Relaxed structures: NbSnS2Se2

Biaxial strain was applied to NbSnS2Se2 in the (100) plane. Positive strain is tensile. Indices refer to the conventional cell of the ordered crystal (P2/m). The atoms and the rest of the lattice relaxed, so that the only stress is the imposed one.

NbSnS2Se2 (P2/m), relaxed in PBE+D3(BJ) (VASP):
{"group": "P2/m", "cell": {"a": 5.781, "b": 3.581, "c": 6.535, "beta": 90.31}, "sites": [["Nb", "1a", 0, 0, 0], ["S", "2m", 0.2454, 0, 0.6947], ["Se", "2n", 0.2774, 0.5, 0.1607], ["Sn", "1f", 0, 0.5, 0.5]]}

NbSnS2Se2 (P2/m), -0.8% biaxial strain in the (100) plane, relaxed in PBE+D3(BJ) (VASP):
{"group": "P2/m", "cell": {"a": 5.816, "b": 3.552, "c": 6.482, "beta": 90.23}, "sites": [["Nb", "1a", 0, 0, 0], ["S", "2m", 0.2461, 0, 0.6937], ["Se", "2n", 0.2779, 0.5, 0.1609], ["Sn", "1f", 0, 0.5, 0.5]]}

NbSnS2Se2 (P2/m), -1.6% biaxial strain in the (100) plane, relaxed in PBE+D3(BJ) (VASP):
{"group": "P2/m", "cell": {"a": 5.848, "b": 3.523, "c": 6.43, "beta": 90.1}, "sites": [["Nb", "1a", 0, 0, 0], ["S", "2m", 0.247, 0, 0.6927], ["Se", "2n", 0.2784, 0.5, 0.1609], ["Sn", "1f", 0, 0.5, 0.5]]}

NbSnS2Se2 (P2/m), -2.4% biaxial strain in the (100) plane, relaxed in PBE+D3(BJ) (VASP):
{"group": "P2/m", "cell": {"a": 5.88, "b": 3.495, "c": 6.378, "beta": 90.01}, "sites": [["Nb", "1a", 0, 0, 0], ["S", "2m", 0.2478, 0, 0.3084], ["Se", "2n", 0.2789, 0.5, 0.8392], ["Sn", "1f", 0, 0.5, 0.5]]}

NbSnS2Se2 (P2/m), -2.4% biaxial strain in the (100) plane, other dimensions held, relaxed in PBE+D3(BJ) (VASP):
{"group": "P2/m", "cell": {"a": 5.781, "b": 3.495, "c": 6.378, "beta": 90.3}, "sites": [["Nb", "1a", 0, 0, 0], ["S", "2m", 0.2513, 0, 0.6925], ["Se", "2n", 0.2829, 0.5, 0.1621], ["Sn", "1f", 0, 0.5, 0.5]]}
